Monoclinic Hg6Zn4Se2TeS7 from first principles

Hg6Zn4Se2TeS7 was built from Cd3Zn2SeTe4 (R3m; itself made from CdTe by substitution) by replacing 87.5% of the Te by S in an ordered pattern, then replacing Cd by Hg.

Method
The geometry is from r2SCAN (VASP, 450 eV cutoff) under symmetry constraints. Single-point runs followed with the hybrid HSE06 (VASP). Values from PBEsol (VASP) follow a separate relaxation.

Computing times, on virtual CPUs of a shared Intel Xeon server
Method | k-points | One run
r2SCAN (VASP) | 6×3×1 | not given
r2SCAN (GPAW) | 6×3×1 | 19 min on 8 CPUs
PBEsol (VASP) | 6×3×1 | not given
B3LYP (VASP) | 3×2×1 | not given
HSE06 (VASP) | 3×2×1 | not given
One run is the wall time to compute the 20-atom cell from scratch, at fixed geometry with those k-points, plus any analysis of its bands, orbitals and charges, which differs between methods.

Spin-orbit coupling is left out of the properties listed below, though the crystal holds Hg and Te. The formation energy's elemental references include the S8 molecule.

Properties
Property | r2SCAN | HSE06 | PBEsol
Band gap (eV) | 0.00 | 0.16 | 0.00
Formation energy (eV/atom) | −0.426 | n/a | −0.347
Volume per atom (Å³) | 24.86 | n/a | 24.33

It has no band gap in r2SCAN.

Stability
At 0 K, the machine-learned potential PET-OMat-S finds a vibration that is very soft or unstable.

Structure
The crystal is monoclinic (Pm). Its primitive cell in fractional coordinates:
a, b, c = 4.084, 7.101, 17.31 Å; α, β, γ = 97.92°, 90°, 90°
Zn 0.5 0.9057 0.1951
Zn 0 0.3969 0.2013
Zn 0.5 0.1055 0.8049
Zn 0 0.5961 0.7896
Se 0 0.8457 0.5385
Se 0.5 0.3492 0.5488
Hg 0 0.0177 0.0069
Hg 0.5 0.4834 0.0196
Hg 0 0.7946 0.3827
Hg 0.5 0.298 0.3967
Hg 0 0.1931 0.6138
Hg 0.5 0.7121 0.6104
S 0 0.058 0.156
S 0.5 0.5532 0.1647
S 0.5 0.9503 0.3303
S 0 0.4401 0.3359
S 0 0.2507 0.7621
S 0.5 0.758 0.7586
S 0.5 0.1484 0.9416
Te 0 0.6433 0.9424